Relaxed structures: Ti3Pt

In Ti3Pt, one Pt atom in 8 was replaced by V or Mo. All runs used one cell of 32 atoms, in which the atoms and the lattice relaxed.

V substituting for Pt in Ti3Pt (Pm-3n), 1 in 8, relaxed in r2SCAN:
{"group": "Im-3", "cell": {"a": 10.053}, "sites": [["Pt", "6b", 0, 0, 0.5], ["Pt", "8c", 0.25, 0.25, 0.25], ["Ti", "24g", 0, 0.1272, 0.2492], ["Ti", "24g", 0, 0.376, 0.2503], ["V", "2a", 0, 0, 0]]}

V substituting for Pt in Ti3Pt (Pm-3n), 1 in 8, relaxed in PBEsol:
{"group": "Im-3", "cell": {"a": 9.968}, "sites": [["Pt", "6b", 0, 0, 0.5], ["Pt", "8c", 0.25, 0.25, 0.25], ["Ti", "24g", 0, 0.127, 0.249], ["Ti", "24g", 0, 0.376, 0.2503], ["V", "2a", 0, 0, 0]]}

V substituting for Pt in Ti3Pt (Pm-3n), 1 in 8, relaxed in r2SCAN+SOC:
{"group": "Im-3", "cell": {"a": 10.045}, "sites": [["Pt", "6b", 0, 0, 0.5], ["Pt", "8c", 0.25, 0.25, 0.25], ["Ti", "24g", 0, 0.1273, 0.2494], ["Ti", "24g", 0, 0.376, 0.2503], ["V", "2a", 0, 0, 0]]}

V substituting for Pt in Ti3Pt (Pm-3n), 1 in 8, relaxed in HISS:
{"group": "Im-3", "cell": {"a": 10.008}, "sites": [["Pt", "6b", 0, 0, 0.5], ["Pt", "8c", 0.25, 0.25, 0.25], ["Ti", "24g", 0, 0.1288, 0.2493], ["Ti", "24g", 0, 0.3771, 0.2491], ["V", "2a", 0, 0, 0]]}

V substituting for Pt in Ti3Pt (Pm-3n), 1 in 8, relaxed in HSE06:
{"group": "Im-3", "cell": {"a": 10.03}, "sites": [["Pt", "6b", 0, 0, 0.5], ["Pt", "8c", 0.25, 0.25, 0.25], ["Ti", "24g", 0, 0.1277, 0.2495], ["Ti", "24g", 0, 0.3766, 0.2503], ["V", "2a", 0, 0, 0]]}

Mo substituting for Pt in Ti3Pt (Pm-3n), 1 in 8, relaxed in r2SCAN:
{"group": "Im-3", "cell": {"a": 10.061}, "sites": [["Mo", "2a", 0, 0, 0], ["Pt", "6b", 0, 0, 0.5], ["Pt", "8c", 0.25, 0.25, 0.25], ["Ti", "24g", 0, 0.1283, 0.249], ["Ti", "24g", 0, 0.3764, 0.2494]]}

Mo substituting for Pt in Ti3Pt (Pm-3n), 1 in 8, relaxed in PBEsol:
{"group": "Im-3", "cell": {"a": 9.977}, "sites": [["Mo", "2a", 0, 0, 0], ["Pt", "6b", 0, 0, 0.5], ["Pt", "8c", 0.25, 0.25, 0.25], ["Ti", "24g", 0, 0.128, 0.2492], ["Ti", "24g", 0, 0.3764, 0.2497]]}

Mo substituting for Pt in Ti3Pt (Pm-3n), 1 in 8, relaxed in r2SCAN+SOC:
{"group": "Im-3", "cell": {"a": 10.053}, "sites": [["Mo", "2a", 0, 0, 0], ["Pt", "6b", 0, 0, 0.5], ["Pt", "8c", 0.25, 0.25, 0.25], ["Ti", "24g", 0, 0.1284, 0.2491], ["Ti", "24g", 0, 0.3763, 0.2494]]}

Mo substituting for Pt in Ti3Pt (Pm-3n), 1 in 8, relaxed in HISS:
{"group": "Im-3", "cell": {"a": 10.019}, "sites": [["Mo", "2a", 0, 0, 0], ["Pt", "6b", 0, 0, 0.5], ["Pt", "8c", 0.25, 0.25, 0.25], ["Ti", "24g", 0, 0.1303, 0.2485], ["Ti", "24g", 0, 0.3771, 0.2475]]}

Mo substituting for Pt in Ti3Pt (Pm-3n), 1 in 8, relaxed in HSE06:
{"group": "Im-3", "cell": {"a": 10.038}, "sites": [["Mo", "2a", 0, 0, 0], ["Pt", "6b", 0, 0, 0.5], ["Pt", "8c", 0.25, 0.25, 0.25], ["Ti", "24g", 0, 0.1292, 0.2485], ["Ti", "24g", 0, 0.3767, 0.2487]]}
